Relaxed structures: Sc2InN3

One point defect at a time was put into Sc2InN3: In-on-Sc antisite (site 3 of 3); In vacancy; Li interstitial. The perfect cell has 48 atoms. Its lattice was held, and the atoms relaxed.

Sc2InN3 (P-3m1), relaxed in r2SCAN+rVV10:
{"group": "P-3m1", "cell": {"a": 3.226, "c": 15.607}, "sites": [["In", "2d", "1/3", "2/3", 0.6675], ["N", "2c", 0, 0, 0.2451], ["N", "2d", "1/3", "2/3", 0.4201], ["N", "2d", "1/3", "2/3", 0.9175], ["Sc", "1a", 0, 0, 0], ["Sc", "1b", 0, 0, 0.5], ["Sc", "2d", "1/3", "2/3", 0.1654]]}

A neutral In-on-Sc antisite (site 3 of 3) in Sc2InN3 (P-3m1), 48-atom cell, relaxed in r2SCAN:
{"group": "P-3m1", "cell": {"a": 6.464, "c": 15.642}, "sites": [["In", "1b", 0, 0, 0.5], ["In", "2d", "1/3", "2/3", 0.67], ["In", "6i", 0.1669, 0.3337, 0.3314], ["N", "2c", 0, 0, 0.2439], ["N", "2d", "1/3", "2/3", 0.4208], ["N", "2d", "1/3", "2/3", 0.9178], ["N", "6i", 0.0006, 0.5003, 0.2441], ["N", "6i", 0.1666, 0.3333, 0.0822], ["N", "6i", 0.1686, 0.3372, 0.5827], ["Sc", "1a", 0, 0, 0], ["Sc", "2d", "1/3", "2/3", 0.1647], ["Sc", "3e", 0, 0.5, 0], ["Sc", "3f", 0, 0.5, 0.5], ["Sc", "6i", 0.1664, 0.3329, 0.8354]]}

A neutral In-on-Sc antisite (site 3 of 3) in Sc2InN3 (P-3m1), 48-atom cell, relaxed in PBEsol:
{"group": "P-3m1", "cell": {"a": 6.436, "c": 15.54}, "sites": [["In", "1b", 0, 0, 0.5], ["In", "2d", "1/3", "2/3", 0.6707], ["In", "6i", 0.1669, 0.3338, 0.3311], ["N", "2c", 0, 0, 0.2429], ["N", "2d", "1/3", "2/3", 0.4214], ["N", "2d", "1/3", "2/3", 0.918], ["N", "6i", 0.0007, 0.5003, 0.2431], ["N", "6i", 0.1667, 0.3333, 0.0819], ["N", "6i", 0.1689, 0.3379, 0.5827], ["Sc", "1a", 0, 0, 0], ["Sc", "2d", "1/3", "2/3", 0.1643], ["Sc", "3e", 0, 0.5, 0], ["Sc", "3f", 0, 0.5, 0.5], ["Sc", "6i", 0.1664, 0.3328, 0.8357]]}

A neutral In-on-Sc antisite (site 3 of 3) in Sc2InN3 (P-3m1), 48-atom cell, relaxed in r2SCAN+rVV10:
{"group": "P-3m1", "cell": {"a": 6.452, "c": 15.607}, "sites": [["In", "1b", 0, 0, 0.5], ["In", "2d", "1/3", "2/3", 0.6699], ["In", "6i", 0.1669, 0.3338, 0.3314], ["N", "2c", 0, 0, 0.244], ["N", "2d", "1/3", "2/3", 0.4208], ["N", "2d", "1/3", "2/3", 0.9177], ["N", "6i", 0.0006, 0.5003, 0.2441], ["N", "6i", 0.1666, 0.3333, 0.0822], ["N", "6i", 0.1686, 0.3373, 0.5827], ["Sc", "1a", 0, 0, 0], ["Sc", "2d", "1/3", "2/3", 0.1647], ["Sc", "3e", 0, 0.5, 0], ["Sc", "3f", 0, 0.5, 0.5], ["Sc", "6i", 0.1664, 0.3329, 0.8353]]}

A neutral In vacancy in Sc2InN3 (P-3m1), 48-atom cell, spin-polarized, relaxed in r2SCAN:
{"group": "P3m1", "cell": {"a": 6.464, "c": 15.642}, "sites": [["In", "1c", "2/3", "1/3", 0.6661], ["In", "3d", 0.166, 0.3321, 0.6664], ["In", "3d", 0.5001, 0.0003, 0.332], ["N", "1a", 0, 0, 0.0824], ["N", "1a", 0, 0, 0.5799], ["N", "1b", "1/3", "2/3", 0.2461], ["N", "1b", "1/3", "2/3", 0.7557], ["N", "1c", "2/3", "1/3", 0.4182], ["N", "1c", "2/3", "1/3", 0.9171], ["N", "3d", 0.0004, 0.5002, 0.0804], ["N", "3d", 0.1663, 0.3327, 0.9175], ["N", "3d", 0.1729, 0.3458, 0.425], ["N", "3d", 0.333, 0.1665, 0.7556], ["N", "3d", 0.3449, 0.1724, 0.2398], ["N", "3d", 0.5012, 0.0025, 0.5814], ["Sc", "1a", 0, 0, 0.835], ["Sc", "1b", "1/3", "2/3", 0.0031], ["Sc", "1b", "1/3", "2/3", 0.5025], ["Sc", "1c", "2/3", "1/3", 0.1636], ["Sc", "3d", 0.0001, 0.5, 0.8351], ["Sc", "3d", 0.1626, 0.3251, 0.1713], ["Sc", "3d", 0.3255, 0.1627, 0.4934], ["Sc", "3d", 0.3322, 0.1661, 0.0014]]}

A neutral In vacancy in Sc2InN3 (P-3m1), 48-atom cell, spin-polarized, relaxed in PBEsol (doubtful):
{"group": "P3m1", "cell": {"a": 6.436, "c": 15.54}, "sites": [["In", "1c", "2/3", "1/3", 0.6663], ["In", "3d", 0.1661, 0.3323, 0.6666], ["In", "3d", 0.5, 0.0001, 0.3317], ["N", "1a", 0, 0, 0.082], ["N", "1a", 0, 0, 0.5795], ["N", "1b", "1/3", "2/3", 0.245], ["N", "1b", "1/3", "2/3", 0.7565], ["N", "1c", "2/3", "1/3", 0.4189], ["N", "1c", "2/3", "1/3", 0.9172], ["N", "3d", 0.0004, 0.5002, 0.0801], ["N", "3d", 0.1664, 0.3328, 0.9177], ["N", "3d", 0.1725, 0.345, 0.4255], ["N", "3d", 0.3329, 0.1665, 0.7566], ["N", "3d", 0.3437, 0.1719, 0.2391], ["N", "3d", 0.5016, 0.0031, 0.581], ["Sc", "1a", 0, 0, 0.8354], ["Sc", "1b", "1/3", "2/3", 0.0032], ["Sc", "1b", "1/3", "2/3", 0.5018], ["Sc", "1c", "2/3", "1/3", 0.1639], ["Sc", "3d", 0, 0.5, 0.8355], ["Sc", "3d", 0.1626, 0.3251, 0.1711], ["Sc", "3d", 0.3254, 0.1627, 0.4929], ["Sc", "3d", 0.3323, 0.1662, 0.0016]]}

A neutral In vacancy in Sc2InN3 (P-3m1), 48-atom cell, spin-polarized, relaxed in r2SCAN+rVV10:
{"group": "P3m1", "cell": {"a": 6.452, "c": 15.607}, "sites": [["In", "1c", "2/3", "1/3", 0.6661], ["In", "3d", 0.166, 0.3321, 0.6664], ["In", "3d", 0.5001, 0.0002, 0.3321], ["N", "1a", 0, 0, 0.0824], ["N", "1a", 0, 0, 0.5799], ["N", "1b", "1/3", "2/3", 0.246], ["N", "1b", "1/3", "2/3", 0.7556], ["N", "1c", "2/3", "1/3", 0.4184], ["N", "1c", "2/3", "1/3", 0.9171], ["N", "3d", 0.0004, 0.5002, 0.0806], ["N", "3d", 0.1664, 0.3328, 0.9175], ["N", "3d", 0.1728, 0.3456, 0.4248], ["N", "3d", 0.333, 0.1665, 0.7555], ["N", "3d", 0.3446, 0.1723, 0.2401], ["N", "3d", 0.5012, 0.0025, 0.5813], ["Sc", "1a", 0, 0, 0.835], ["Sc", "1b", "1/3", "2/3", 0.0031], ["Sc", "1b", "1/3", "2/3", 0.5025], ["Sc", "1c", "2/3", "1/3", 0.1637], ["Sc", "3d", 0.0001, 0.5, 0.835], ["Sc", "3d", 0.1627, 0.3253, 0.1713], ["Sc", "3d", 0.3256, 0.1628, 0.4935], ["Sc", "3d", 0.3322, 0.1661, 0.0014]]}

A neutral Li interstitial in Sc2InN3 (P-3m1), 48-atom cell, relaxed in r2SCAN:
{"group": "P3m1", "cell": {"a": 6.464, "c": 15.642}, "sites": [["In", "1b", "1/3", "2/3", 0.6722], ["In", "1c", "2/3", "1/3", 0.3546], ["In", "3d", 0.1671, 0.3342, 0.3336], ["In", "3d", 0.3335, 0.1667, 0.6713], ["Li", "1c", "2/3", "1/3", 0.2154], ["N", "1a", 0, 0, 0.2461], ["N", "1a", 0, 0, 0.7565], ["N", "1b", "1/3", "2/3", 0.4226], ["N", "1b", "1/3", "2/3", 0.9192], ["N", "1c", "2/3", "1/3", 0.087], ["N", "1c", "2/3", "1/3", 0.5822], ["N", "3d", 0.1662, 0.3323, 0.0836], ["N", "3d", 0.1671, 0.3343, 0.5832], ["N", "3d", 0.3278, 0.1639, 0.4248], ["N", "3d", 0.3336, 0.1668, 0.9187], ["N", "3d", 0.5001, 0.0002, 0.7567], ["N", "3d", 0.5033, 0.0065, 0.2479], ["Sc", "1a", 0, 0, 0.5036], ["Sc", "1a", 0, 0, 0.9964], ["Sc", "1b", "1/3", "2/3", 0.1679], ["Sc", "1c", "2/3", "1/3", 0.8379], ["Sc", "3d", 0.0001, 0.5001, 0.0008], ["Sc", "3d", 0.0046, 0.5023, 0.506], ["Sc", "3d", 0.167, 0.3341, 0.8371], ["Sc", "3d", 0.3104, 0.1552, 0.1599]]}

A neutral Li interstitial in Sc2InN3 (P-3m1), 48-atom cell, relaxed in PBEsol:
{"group": "P3m1", "cell": {"a": 6.436, "c": 15.54}, "sites": [["In", "1b", "1/3", "2/3", 0.6725], ["In", "1c", "2/3", "1/3", 0.3554], ["In", "3d", 0.1671, 0.3342, 0.3333], ["In", "3d", 0.3335, 0.1668, 0.6715], ["Li", "1c", "2/3", "1/3", 0.2156], ["N", "1a", 0, 0, 0.2454], ["N", "1a", 0, 0, 0.7573], ["N", "1b", "1/3", "2/3", 0.4232], ["N", "1b", "1/3", "2/3", 0.9193], ["N", "1c", "2/3", "1/3", 0.0865], ["N", "1c", "2/3", "1/3", 0.5816], ["N", "3d", 0.1663, 0.3326, 0.0833], ["N", "3d", 0.1671, 0.3342, 0.5828], ["N", "3d", 0.3272, 0.1636, 0.4255], ["N", "3d", 0.3336, 0.1668, 0.9188], ["N", "3d", 0.5001, 0.0003, 0.7575], ["N", "3d", 0.5032, 0.0064, 0.2471], ["Sc", "1a", 0, 0, 0.5037], ["Sc", "1a", 0, 0, 0.9964], ["Sc", "1b", "1/3", "2/3", 0.1676], ["Sc", "1c", "2/3", "1/3", 0.8381], ["Sc", "3d", 0.0001, 0.5, 0.0007], ["Sc", "3d", 0.0047, 0.5023, 0.5061], ["Sc", "3d", 0.167, 0.3341, 0.8373], ["Sc", "3d", 0.3105, 0.1552, 0.1594]]}

A neutral Li interstitial in Sc2InN3 (P-3m1), 48-atom cell, relaxed in r2SCAN+rVV10:
{"group": "P3m1", "cell": {"a": 6.452, "c": 15.607}, "sites": [["In", "1b", "1/3", "2/3", 0.6722], ["In", "1c", "2/3", "1/3", 0.3545], ["In", "3d", 0.1671, 0.3341, 0.3337], ["In", "3d", 0.3335, 0.1667, 0.6713], ["Li", "1c", "2/3", "1/3", 0.2152], ["N", "1a", 0, 0, 0.2463], ["N", "1a", 0, 0, 0.7565], ["N", "1b", "1/3", "2/3", 0.4226], ["N", "1b", "1/3", "2/3", 0.9192], ["N", "1c", "2/3", "1/3", 0.087], ["N", "1c", "2/3", "1/3", 0.5822], ["N", "3d", 0.1662, 0.3325, 0.0836], ["N", "3d", 0.1671, 0.3342, 0.5832], ["N", "3d", 0.3277, 0.1639, 0.4248], ["N", "3d", 0.3337, 0.1668, 0.9187], ["N", "3d", 0.5001, 0.0002, 0.7567], ["N", "3d", 0.5034, 0.0067, 0.2479], ["Sc", "1a", 0, 0, 0.5037], ["Sc", "1a", 0, 0, 0.9965], ["Sc", "1b", "1/3", "2/3", 0.1679], ["Sc", "1c", "2/3", "1/3", 0.8378], ["Sc", "3d", 0.0001, 0.5, 0.0008], ["Sc", "3d", 0.0045, 0.5022, 0.5059], ["Sc", "3d", 0.167, 0.3341, 0.8371], ["Sc", "3d", 0.3106, 0.1553, 0.16]]}
